GdAg3Cl6 (R-3)

The starting structure is that of YAg3Cl6 (R-3), with Y replaced by Gd.

VASP relaxed the atoms and the lattice in PBE+U, with PBE PAW potentials (Cl, Ag, Gd), a 520 eV cutoff, Gaussian smearing of 0.05 eV, U = 6 eV on Gd f and 4×4×4 k-points along the computed cell's own vectors. The spins are collinear and spin–orbit coupling is left out, so no moment has an orbital part. An atom's moment is the part within a sphere round it, so the atoms' moments needn't add up to the cell's. In a test, a search of spin orders like the one below ended with antiparallel spins for three in four known antiferromagnets, and with parallel ones for seven in eight ferromagnets.

Computing times, on virtual CPUs of a shared Intel Xeon server
Method | k-points | Work | Runs | Total CPU time
PBE+U (VASP) | 4×4×4 | 1 cell of 10 atoms, relaxed | 9 | 6.3 h
A total includes any relaxation, mostly from another method's geometry, and further runs for band edges, spin states, other properties or references, whose cells and meshes can differ.

The PBE+U formation energy is against the pure elements, each relaxed by the same method. It includes the fitted corrections of Wang et al. (2021) that the Materials Project uses: −0.614 eV for each Cl. In a test on known compounds, such values lay typically 0.05 eV per atom from measured enthalpies, and over 0.18 in one case of ten. It doesn't show whether the crystal is stable against other compounds.

The crystal is trigonal (R-3). Its 10-atom cell in JSON:
{"lattice_angstrom": [[3.4969, 2.0189, 6.233], [-3.4969, 2.0189, 6.233], [0.0, -4.0378, 6.233]], "species": ["Cl", "Cl", "Cl", "Cl", "Cl", "Cl", "Ag", "Ag", "Ag", "Gd"], "fractional": [[0.8983, 0.2308, 0.6124], [0.6124, 0.8983, 0.2308], [0.2308, 0.6124, 0.8983], [0.7692, 0.3876, 0.1017], [0.3876, 0.1017, 0.7692], [0.1017, 0.7692, 0.3876], [0.798, 0.798, 0.798], [0.5, 0.5, 0.5], [0.202, 0.202, 0.202], [0.0, 0.0, 0.0]]}

Spin moments in μB, in the same order of atoms:
PBE+U: −0.01 −0.01 −0.01 −0.01 −0.01 −0.01 0.00 0.00 0.00 6.85

Property | Method and value
Net spin moment of the 10-atom cell | PBE+U gives 7.00 μB
Formation energy | PBE+U gives −1.548 eV/atom
Volume | PBE+U gives 26.40 Å³ per atom

In PBE+U the state given has parallel spins, and a gap at the computed k-points. Its spins started with sizes of 7 μB on Gd. The crystal was first relaxed from a start with parallel spins, and two other patterns of signs were then tried at that geometry. The first state is the one given. The nearest other had antiparallel spins that cancel, and lay within 1 meV per atom of Gd of it, above or below. So small a difference leaves the true order open. The relaxation kept the symmetry of the atoms and their starting spins. Any distortions of under 0.02 Å were then averaged out.